Relaxed structures: CuAl7

One point defect at a time was put into CuAl7: Al vacancy (site 1 of 5); Cu-on-Al antisite (site 5 of 5). The perfect cell has 32 atoms. Its lattice was held, and the atoms relaxed.

CuAl7 (P2/m), relaxed in PBEsol:
{"group": "P2/m", "cell": {"a": 4.806, "b": 2.832, "c": 9.225, "beta": 100.51}, "sites": [["Al", "1c", 0, 0, 0.5], ["Al", "1d", 0.5, 0, 0], ["Al", "1h", 0.5, 0.5, 0.5], ["Al", "2m", 0.2376, 0, 0.2377], ["Al", "2n", 0.2512, 0.5, 0.753], ["Cu", "1b", 0, 0.5, 0]]}

A neutral Al vacancy (site 1 of 5) in CuAl7 (P2/m), 32-atom cell, relaxed in PBEsol:
31
Lattice="-4.806 5.6639 0.0215 -4.806 -5.6639 0.0215 3.1634 0 9.0562" pbc="T T T"
Al -2.43 -2.805 0.015
Cu -4.907 -1.406 0.032
Al -7.245 0 0.041
Cu -4.907 1.406 0.032
Al -2.43 2.805 0.015
Cu -4.721 -4.142 0.056
Cu -4.721 4.142 0.056
Al -3.986 0 2.059
Al -4.028 -2.821 2.224
Al -1.599 -1.412 2.234
Al -8.85 0 2.211
Al -1.599 1.412 2.234
Al -4.028 2.821 2.224
Al -6.399 -1.418 2.277
Al -6.399 1.418 2.277
Al -0.827 -2.818 4.545
Al -3.237 -1.404 4.54
Al -0.828 0 4.526
Al -3.237 1.404 4.54
Al -0.827 2.818 4.545
Al -3.21 -4.268 4.592
Al -5.641 0 4.551
Al -3.21 4.268 4.592
Al -0.04 -1.379 6.843
Al -0.04 1.379 6.843
Al -2.452 -2.846 6.928
Al -4.96 -1.375 6.859
Al -2.446 0 6.916
Al -4.96 1.375 6.859
Al -2.452 2.846 6.928
Al 1.154 0 8.884

A neutral Cu-on-Al antisite (site 5 of 5) in CuAl7 (P2/m), 32-atom cell, relaxed in PBEsol:
{"group": "C2/m", "cell": {"a": 9.612, "b": 11.328, "c": 9.593, "beta": 109.0}, "sites": [["Al", "2a", 0, 0, 0], ["Al", "2c", 0, 0, 0.5], ["Al", "2d", 0, 0.5, 0.5], ["Al", "4g", 0, 0.256, 0], ["Al", "4h", 0, 0.2517, 0.5], ["Al", "4i", 0.2428, 0.5, 0.2252], ["Al", "4i", 0.2473, 0, 0.2407], ["Al", "8j", 0.0027, 0.1262, 0.7524], ["Al", "8j", 0.0041, 0.3786, 0.7597], ["Al", "8j", 0.2488, 0.3758, 0.4957], ["Al", "8j", 0.2494, 0.2483, 0.2398], ["Cu", "2b", 0, 0.5, 0], ["Cu", "8j", 0.246, 0.1268, 0.0012]]}
